Cubic RbBaHgSb from first principles

This crystal was modelled from KBaHgSb (F-43m) by replacing K by Rb.

Method
The geometry is from r2SCAN (VASP, 520 eV cutoff) under symmetry constraints. Single-point runs followed with the hybrid HSE06 (VASP).

Computing times, on virtual CPUs of a shared Intel Xeon server
Method | k-points | One run
r2SCAN (VASP) | 6×6×6 | not given
MS2 (GPAW) | 6×6×6 | 4.3 min on 2 CPUs
HSE06 (VASP) | 3×3×3 | not given
One run is the wall time to compute the 4-atom cell from scratch, at fixed geometry with those k-points, plus any analysis of its bands, orbitals and charges, which differs between methods.

Spin-orbit coupling is left out of the properties listed below, though the crystal holds Hg and Sb. For the thermal conductivity, force constants were fitted to randomly displaced supercells, with k-meshes of their own, for the phonons' Boltzmann equation with three-phonon, four-phonon and isotope scattering. The crystal is perfect, ordered and at its 0 K volume, and conduction and scattering by electrons are left out. With r2SCAN or PBEsol, half of about 90 measured crystals came within a fifth and nine in ten within a factor of 2, not counting the softest and most anharmonic, for which no value is given. Heat that tunnels between modes is added, by Wigner's formula. Where no program gave Born charges under r2SCAN, PBEsol's were used, which in eleven tests changed a value by up to 4%. Where vibrations are sensitive to thermal motion, as here, PBEsol has typically come out a sixth too low. A random alloy can conduct several times less than an ordered one, and tens of times less if its masses differ widely.

Properties
Property | Method and value
Band gap (eV) | r2SCAN gives 1.08, HSE06 gives 1.24
Formation energy (eV/atom) | r2SCAN gives −0.779
Volume per atom (Å³) | r2SCAN gives 37.83
Mean lattice thermal conductivity at 300 K (W/(m K)) | r2SCAN gives 0.441

In r2SCAN the gap is indirect; the valence edge is mainly Sb p and Hg s; the conduction edge is mainly Hg p and Ba d. LDA in the program Quantum ESPRESSO disagrees on the volume per atom, giving 34.04 Å³. Local-orbital PBEsol in the program PySCF disagrees on the band gap, giving 0.72 eV.

Stability
At 0 K, r2SCAN finds no imaginary vibration at the zone centre, though PBEsol in the program VASP finds a vibration that is very soft or unstable.

Structure
The crystal is cubic (F-43m). Its primitive cell in POSCAR format:
RbBaHgSb
1.0
0 4.2295 4.2295
4.2295 0 4.2295
4.2295 4.2295 0
Rb Sb Ba Hg
1 1 1 1
Direct
0 0 0
0.25 0.25 0.25
0.5 0.5 0.5
0.75 0.75 0.75